Crystal record: Y3PdCu2 (P4/mmm)

The starting structure is a calculated one from the Alexandria database (agm003436433).

The geometry is from r2SCAN (our DFT code, 500 eV cutoff) under symmetry constraints. Single-point runs followed with the hybrid HISS (our DFT code). Values from PBEsol (our DFT code) and the machine-learned potential PET-OMat-S follow a separate relaxation.

Computing times, on virtual CPUs of a shared AMD EPYC server
Method | k-points | One run
r2SCAN (our DFT code) | 11×11×4 | 50 s on 1 CPU
r2SCAN (VASP) | 11×11×4 | not given
PBEsol (our DFT code) | 11×11×4 | 30 s on 1 CPU
SCAN+rVV10 (VASP) | 11×11×4 | not given
r2SCAN+SOC (our DFT code) | 11×11×4 | 51 s on 2 CPUs
HISS (our DFT code) | 10×10×4 | 34 s on 8 CPUs
HSE06 (our DFT code) | 10×10×4 | 31 s on 8 CPUs
PET-OMat-S | n/a | under 1 s on 1 CPU
One run is the wall time to compute the 6-atom cell from scratch, at fixed geometry with those k-points, plus any analysis of its bands, orbitals and charges, which differs between methods.

HISS tends to make a metal's bands too wide and its moments too large, so a GGA is often nearer to measurement. HISS is a doubly range-separated hybrid on PBE, with exact exchange only at middle range. The density of states is a broadened average over interpolated bands, and can be 20% or more from the value at the Fermi level itself.

The crystal is tetragonal (P4/mmm). Its primitive cell in extended XYZ format, in Å:
6
Lattice="3.4738 0 0 0 3.4738 0 0 0 10.4511" pbc="T T T"
Cu 1.737 1.737 1.733
Cu 1.737 1.737 8.718
Y 0 0 0
Y 0 0 3.471
Y 0 0 6.98
Pd 1.737 1.737 5.226

Property | r2SCAN | PBEsol | PET-OMat-S | HISS
Formation energy (eV/atom) | −0.461 | −0.432 | −0.457 | n/a
Volume per atom (Å³) | 21.02 | 20.35 | 21.21 | n/a
Bulk modulus (GPa) | n/a | 84 | 73 | n/a
Density of states at E_F (states/eV per atom) | 0.69 | 0.73 | n/a | 0.61
Shear modulus (GPa) | n/a | 35 | 28 | n/a
Debye temperature from elasticity (K) | n/a | 276 | 250 | n/a
Highest phonon at Γ (cm⁻¹) | n/a | 165 | 156 | n/a

It has no band gap in r2SCAN. It has none in HISS or HSE06 either.

At 0 K, PBEsol finds no imaginary vibration at the zone centre.